Triclinic BaNa2GeSSe3 from first principles

This crystal was modelled from BaAg2GeSSe3 (P1) by replacing Ag by Na, then rearranging the S and Se atoms into a pattern of space group P1.

VASP relaxed the cell in HSE06, with PBE PAW potentials (Na_pv, S, Ge_d, Se, Ba_sv_GW), a 520 eV cutoff, Gaussian smearing of 0.02 eV, 25% exact exchange screened at 0.2 1/Å, and energies, forces and stresses corrected to twice the k-points along each axis by r2SCAN's change. A copy was also relaxed with r2SCAN (VASP).

Computing times, on virtual CPUs of a shared Intel Xeon server
Method | k-points | One run
HSE06 (VASP) | 2×2×2 | 5.9 min on 16 CPUs
r2SCAN (VASP) | 4×4×3 | 3.5 min on 8 CPUs
One run is the wall time to compute the 16-atom cell from scratch, at fixed geometry with those k-points, plus any analysis of its bands, orbitals and charges, which differs between methods. Semilocal runs correct the energies, forces and stresses of HSE06 (VASP) for a coarse k-mesh, and a single run's time leaves them out.

An atom moved by 1.9 Å as the cell relaxed, so its bonds may not be those that it was built with. The formation energy's elemental references include the S8 molecule. The HSE06 k-mesh is coarse, which can put its gap about 0.05 eV off.

The crystal is triclinic, P1 (No. 1), with a = 7.288 Å, b = 7.296 Å, c = 7.966 Å, α = 89.6°, β = 89.4°, γ = 89.8°. Its sites are S (0.832, 0.708, 0.026), (0.791, 0.358, 0.346); Se (0.292, 0.183, 0.525), (0.334, 0.796, 0.850), (0.202, 0.684, 0.345), (0.665, 0.223, 0.850), (0.717, 0.849, 0.526), (0.162, 0.298, 0.031); Ge (0.988, 0.514, 0.187), (0.500, 0.012, 0.688); Na (0.994, 0.000, 0.833), (0.503, 0.515, 0.549), (0.502, 0.511, 0.064), (0.001, 0.033, 0.321); Ba (0.504, 0.009, 0.187), (0.996, 0.508, 0.688).

At 0 K, the machine-learned potential PET-OMAD-S finds no imaginary vibration at the zone centre. In HSE06 another ordering, of space group Cmc21, lies 2 meV/atom lower.

Band gap (eV): HSE06 gives 2.72, r2SCAN gives 2.06
Formation energy (eV/atom): HSE06 gives −1.257, r2SCAN gives −1.331
Volume per atom (Å³): HSE06 gives 26.47, r2SCAN gives 26.12

In HSE06 the gap is direct in this ordered cell; the valence edge is mainly Se p; the conduction edge is mainly Ge s and Se p.